Relaxed structures: CaZrMn2Co2

Biaxial strain was applied to CaZrMn2Co2 in the (001) plane. Positive strain is tensile. The atoms and the rest of the lattice relaxed, so that the only stress is the imposed one.

CaZrMn2Co2 (Imm2), spin-polarized, relaxed in PBEsol (Quantum ESPRESSO):
{"group": "Imm2", "cell": {"a": 4.98, "b": 5.059, "c": 6.84}, "sites": [["Ca", "2a", 0, 0, 0.9976], ["Co", "4d", 0, 0.2512, 0.6224], ["Mn", "4c", 0.25, 0, 0.3772], ["Zr", "2b", 0, 0.5, 0.2532]]}

CaZrMn2Co2 (Imm2), spin-polarized, relaxed in r2SCAN (VASP) (doubtful):
{"group": "Imm2", "cell": {"a": 5.226, "b": 5.518, "c": 6.83}, "sites": [["Ca", "2a", 0, 0, 0.0116], ["Co", "4c", 0.229, 0.5, 0.8851], ["Mn", "4d", 0, 0.2495, 0.6153], ["Zr", "2b", 0, 0.5, 0.2375]]}

CaZrMn2Co2 (Imm2), -1% biaxial strain in the (001) plane, spin-polarized, relaxed in PBEsol (Quantum ESPRESSO):
{"group": "Imm2", "cell": {"a": 4.929, "b": 5.008, "c": 6.919}, "sites": [["Ca", "2a", 0, 0, 0.9982], ["Co", "4d", 0, 0.2507, 0.6233], ["Mn", "4c", 0.2491, 0, 0.3765], ["Zr", "2b", 0, 0.5, 0.2522]]}

CaZrMn2Co2 (Imm2), +1% biaxial strain in the (001) plane, spin-polarized, relaxed in PBEsol (Quantum ESPRESSO):
{"group": "Imm2", "cell": {"a": 5.029, "b": 5.109, "c": 6.766}, "sites": [["Ca", "2a", 0, 0, 0.9971], ["Co", "4d", 0, 0.2518, 0.6216], ["Mn", "4c", 0.249, 0.5, 0.8779], ["Zr", "2b", 0, 0.5, 0.2541]]}

CaZrMn2Co2 (Imm2), +2% biaxial strain in the (001) plane, spin-polarized, relaxed in PBEsol (Quantum ESPRESSO):
{"group": "Imm2", "cell": {"a": 5.079, "b": 5.16, "c": 6.699}, "sites": [["Ca", "2a", 0, 0, 0.9965], ["Co", "4d", 0, 0.2524, 0.6206], ["Mn", "4c", 0.248, 0.5, 0.8786], ["Zr", "2b", 0, 0.5, 0.2552]]}

CaZrMn2Co2 (Imm2), +2% biaxial strain in the (001) plane, spin-polarized, relaxed in r2SCAN (VASP) (doubtful):
{"group": "Imm2", "cell": {"a": 5.331, "b": 5.628, "c": 6.72}, "sites": [["Ca", "2a", 0, 0, 0.0138], ["Co", "4c", 0.2283, 0.5, 0.8859], ["Mn", "4d", 0, 0.249, 0.6142], ["Zr", "2b", 0, 0.5, 0.2358]]}

CaZrMn2Co2 (Imm2), +2% biaxial strain in the (001) plane, other dimensions held, spin-polarized, relaxed in PBEsol (Quantum ESPRESSO):
{"group": "Imm2", "cell": {"a": 5.079, "b": 5.16, "c": 6.84}, "sites": [["Ca", "2a", 0, 0, 0.9969], ["Co", "4d", 0, 0.2528, 0.6208], ["Mn", "4c", 0.2486, 0.5, 0.8787], ["Zr", "2b", 0, 0.5, 0.2541]]}
